Relaxed structures: Mg2AuAg

In Mg2AuAg, one Au atom in 16 was replaced by Pd or Cd. All runs used one cell of 64 atoms, in which the atoms and the lattice relaxed.

Mg2AuAg (Fm-3m), relaxed in r2SCAN:
{"group": "Fm-3m", "cell": {"a": 6.557}, "sites": [["Ag", "4a", 0, 0, 0], ["Au", "4b", 0, 0, 0.5], ["Mg", "8c", 0.25, 0.25, 0.25]]}

Mg2AuAg (Fm-3m), relaxed in r2SCAN+D3(BJ):
{"group": "Fm-3m", "cell": {"a": 6.501}, "sites": [["Ag", "4a", 0, 0, 0], ["Au", "4b", 0, 0, 0.5], ["Mg", "8c", 0.25, 0.25, 0.25]]}

Mg2AuAg (Fm-3m), relaxed in HSE06:
{"group": "Fm-3m", "cell": {"a": 6.593}, "sites": [["Ag", "4a", 0, 0, 0], ["Au", "4b", 0, 0, 0.5], ["Mg", "8c", 0.25, 0.25, 0.25]]}

Pd substituting for Au in Mg2AuAg (Fm-3m), 1 in 16, relaxed in r2SCAN:
{"group": "Im-3m", "cell": {"a": 13.104}, "sites": [["Ag", "8c", 0.25, 0.25, 0.25], ["Ag", "12d", 0, 0.25, 0.5], ["Ag", "12e", 0, 0, 0.2473], ["Au", "6b", 0, 0, 0.5], ["Au", "24h", 0, 0.2505, 0.2505], ["Mg", "16f", 0.1238, 0.1238, 0.1238], ["Mg", "48k", 0.1248, 0.1248, 0.3746], ["Pd", "2a", 0, 0, 0]]}

Pd substituting for Au in Mg2AuAg (Fm-3m), 1 in 16, relaxed in PBEsol:
{"group": "Im-3m", "cell": {"a": 13.044}, "sites": [["Ag", "8c", 0.25, 0.25, 0.25], ["Ag", "12d", 0, 0.25, 0.5], ["Ag", "12e", 0, 0, 0.2476], ["Au", "6b", 0, 0, 0.5], ["Au", "24h", 0, 0.2504, 0.2504], ["Mg", "16f", 0.1238, 0.1238, 0.1238], ["Mg", "48k", 0.1248, 0.1248, 0.3747], ["Pd", "2a", 0, 0, 0]]}

Pd substituting for Au in Mg2AuAg (Fm-3m), 1 in 16, relaxed in r2SCAN+D3(BJ):
{"group": "Im-3m", "cell": {"a": 12.993}, "sites": [["Ag", "8c", 0.25, 0.25, 0.25], ["Ag", "12d", 0, 0.25, 0.5], ["Ag", "12e", 0, 0, 0.2476], ["Au", "6b", 0, 0, 0.5], ["Au", "24h", 0, 0.2505, 0.2505], ["Mg", "16f", 0.1238, 0.1238, 0.1238], ["Mg", "48k", 0.1248, 0.1248, 0.3747], ["Pd", "2a", 0, 0, 0]]}

Pd substituting for Au in Mg2AuAg (Fm-3m), 1 in 16, relaxed in HSE06:
{"group": "Im-3m", "cell": {"a": 13.178}, "sites": [["Ag", "8c", 0.25, 0.25, 0.25], ["Ag", "12d", 0, 0.25, 0.5], ["Ag", "12e", 0, 0, 0.248], ["Au", "6b", 0, 0, 0.5], ["Au", "24h", 0, 0.2504, 0.2504], ["Mg", "16f", 0.1236, 0.1236, 0.1236], ["Mg", "48k", 0.1249, 0.1249, 0.3747], ["Pd", "2a", 0, 0, 0]]}

Cd substituting for Au in Mg2AuAg (Fm-3m), 1 in 16, relaxed in r2SCAN:
{"group": "Im-3m", "cell": {"a": 13.137}, "sites": [["Ag", "8c", 0.25, 0.25, 0.25], ["Ag", "12d", 0, 0.25, 0.5], ["Ag", "12e", 0, 0, 0.2462], ["Au", "6b", 0, 0, 0.5], ["Au", "24h", 0, 0.251, 0.251], ["Cd", "2a", 0, 0, 0], ["Mg", "16f", 0.1285, 0.1285, 0.1285], ["Mg", "48k", 0.1245, 0.1245, 0.3749]]}

Cd substituting for Au in Mg2AuAg (Fm-3m), 1 in 16, relaxed in PBEsol:
{"group": "Im-3m", "cell": {"a": 13.076}, "sites": [["Ag", "8c", 0.25, 0.25, 0.25], ["Ag", "12d", 0, 0.25, 0.5], ["Ag", "12e", 0, 0, 0.2467], ["Au", "6b", 0, 0, 0.5], ["Au", "24h", 0, 0.2509, 0.2509], ["Cd", "2a", 0, 0, 0], ["Mg", "16f", 0.1283, 0.1283, 0.1283], ["Mg", "48k", 0.1246, 0.1246, 0.375]]}

Cd substituting for Au in Mg2AuAg (Fm-3m), 1 in 16, relaxed in r2SCAN+D3(BJ):
{"group": "Im-3m", "cell": {"a": 13.025}, "sites": [["Ag", "8c", 0.25, 0.25, 0.25], ["Ag", "12d", 0, 0.25, 0.5], ["Ag", "12e", 0, 0, 0.2465], ["Au", "6b", 0, 0, 0.5], ["Au", "24h", 0, 0.2509, 0.2509], ["Cd", "2a", 0, 0, 0], ["Mg", "16f", 0.1282, 0.1282, 0.1282], ["Mg", "48k", 0.1245, 0.1245, 0.3749]]}

Cd substituting for Au in Mg2AuAg (Fm-3m), 1 in 16, relaxed in HSE06:
{"group": "Im-3m", "cell": {"a": 13.211}, "sites": [["Ag", "8c", 0.25, 0.25, 0.25], ["Ag", "12d", 0, 0.25, 0.5], ["Ag", "12e", 0, 0, 0.2464], ["Au", "6b", 0, 0, 0.5], ["Au", "24h", 0, 0.2508, 0.2508], ["Cd", "2a", 0, 0, 0], ["Mg", "16f", 0.1286, 0.1286, 0.1286], ["Mg", "48k", 0.1246, 0.1246, 0.375]]}
